Relaxed structures: K2PtSe2

Shear strain was applied to K2PtSe2 between [100] and [010]. The strain is the decrease of the right angle between them, in hundredths of a radian. Only the atoms relaxed in the strained cells.

K2PtSe2 (Immm), relaxed in PBEsol:
{"group": "Immm", "cell": {"a": 3.755, "b": 7.267, "c": 9.691}, "sites": [["K", "4i", 0, 0, 0.2996], ["Pt", "2b", 0, 0.5, 0.5], ["Se", "4g", 0, 0.2219, 0]]}

K2PtSe2 (Immm), +0.75% shear strain between [100] and [010], relaxed in r2SCAN:
{"group": "C2/m", "cell": {"a": 8.281, "b": 9.713, "c": 3.763, "beta": 116.6}, "sites": [["K", "4g", 0, 0.3005, 0], ["Pt", "2c", 0, 0, 0.5], ["Se", "4i", 0.2206, 0, 0.218]]}

K2PtSe2 (Immm), +0.75% shear strain between [100] and [010], relaxed in PBEsol:
{"group": "C2/m", "cell": {"a": 8.154, "b": 9.691, "c": 3.755, "beta": 116.99}, "sites": [["K", "4g", 0, 0.2996, 0], ["Pt", "2c", 0, 0, 0.5], ["Se", "4i", 0.2219, 0, 0.2192]]}

K2PtSe2 (Immm), +1.5% shear strain between [100] and [010], relaxed in r2SCAN:
{"group": "C2/m", "cell": {"a": 8.256, "b": 9.713, "c": 3.764, "beta": 116.26}, "sites": [["K", "4g", 0, 0.3004, 0], ["Pt", "2c", 0, 0, 0.5], ["Se", "4i", 0.2207, 0, 0.2153]]}

K2PtSe2 (Immm), +1.5% shear strain between [100] and [010], relaxed in PBEsol:
{"group": "C2/m", "cell": {"a": 8.129, "b": 9.691, "c": 3.755, "beta": 116.65}, "sites": [["K", "4g", 0, 0.2995, 0], ["Pt", "2c", 0, 0, 0.5], ["Se", "4i", 0.2219, 0, 0.2165]]}

K2PtSe2 (Immm), +2.25% shear strain between [100] and [010], relaxed in r2SCAN:
{"group": "C2/m", "cell": {"a": 8.231, "b": 9.713, "c": 3.764, "beta": 115.91}, "sites": [["K", "4g", 0, 0.3003, 0], ["Pt", "2c", 0, 0, 0.5], ["Se", "4i", 0.2207, 0, 0.2126]]}

K2PtSe2 (Immm), +2.25% shear strain between [100] and [010], relaxed in PBEsol:
{"group": "C2/m", "cell": {"a": 8.105, "b": 9.691, "c": 3.755, "beta": 116.31}, "sites": [["K", "4g", 0, 0.2994, 0], ["Pt", "2c", 0, 0, 0.5], ["Se", "4i", 0.2219, 0, 0.2138]]}
